Tetragonal TaRuRhAl from first principles

This crystal was derived from TaIrRhAl (I-4m2) by replacing Ir by Ru.

Structure relaxed by r2SCAN in our DFT code. Relaxed separately: the hybrid HSE06 (our DFT code).

Computing times, on virtual CPUs of a shared AMD EPYC server
Method | k-points | One run
r2SCAN (our DFT code) | 12×12×12 | 78 s on 1 CPU
r2SCAN (VASP) | 12×12×12 | not given
r2SCAN+SOC (our DFT code) | 12×12×12 | 2.7 min on 1 CPU
HSE06 (our DFT code) | 10×10×10 | 60 s on 6 CPUs
One run is the wall time to compute the 4-atom cell from scratch, at fixed geometry with those k-points, plus any analysis of its bands, orbitals and charges, which differs between methods.

The plasma energy is the unscreened one, from the bands' slopes on the Fermi surface, which was sampled on a fine grid of its own, and not on the k-mesh. It is not the plasmon's energy, which is shifted by transitions between bands. Among metals that have been measured, Drude fits to optical data mostly come within 10% of such values for simple and noble metals. They are up to about 40% lower for transition metals and their compounds, and lower still for strongly correlated ones. The mean over directions is a root mean square, and can be far from the value in any one direction: here the values in the basal plane and along c differ by a factor of up to 5.8. In so anisotropic a metal, the value for the direction that conducts least is rough, and can be off twofold or more. Spin-orbit coupling can matter with Ta: in tests on metals with 5d elements, it lowered the plasma energy by 5% typically and 17% at most. The product ρλ of resistivity and mean free path follows from the Fermi surface alone, which was sampled on a fine grid of its own, and not on the k-mesh. It assumes one mean free path λ for all electrons, and gives neither ρ nor λ by itself. The smaller it is, the less resistivity a thin film's or wire's surfaces add. As a guide to real films it is rough: among metals that have been measured, fits to resistivity against thickness match it for some, and are larger for most, at times tenfold. The mean over directions is a harmonic one, and can be far from the value in any one direction: here the values in the basal plane and along c differ more than tenfold. Spin-orbit coupling can matter with Ta: in tests on W and Pt, it raised ρλ by 10 to 25%. HSE06 tends to make a metal's bands too wide and its moments too large, so a GGA is often nearer to measurement.

The crystal is tetragonal (I-4m2). Its primitive cell in extended XYZ format, in Å:
4
Lattice="-2.0955 2.0955 3.344 2.0955 -2.0955 3.344 2.0955 2.0955 -3.344" pbc="T T T"
Al 0 0 3.344
Rh 2.096 0 1.672
Ta 0 0 0
Ru 0 2.096 1.672

At 0 K, the machine-learned potential PET-OMAD-S finds no imaginary vibration in a supercell of 32 atoms.

Formation energy (eV/atom): r2SCAN gives −0.774, HSE06 gives −0.938
Volume per atom (Å³): r2SCAN gives 14.68, HSE06 gives 14.55
Drude plasma energy (mean over directions), in eV: r2SCAN gives 4.40
Resistivity times mean free path, ρλ (mean over directions), in 10⁻¹⁶ Ω m²: r2SCAN gives 15.9

It has no band gap in r2SCAN, and the states at the Fermi level are mainly Ta d, Rh d and Ru d. It has none in HSE06 either.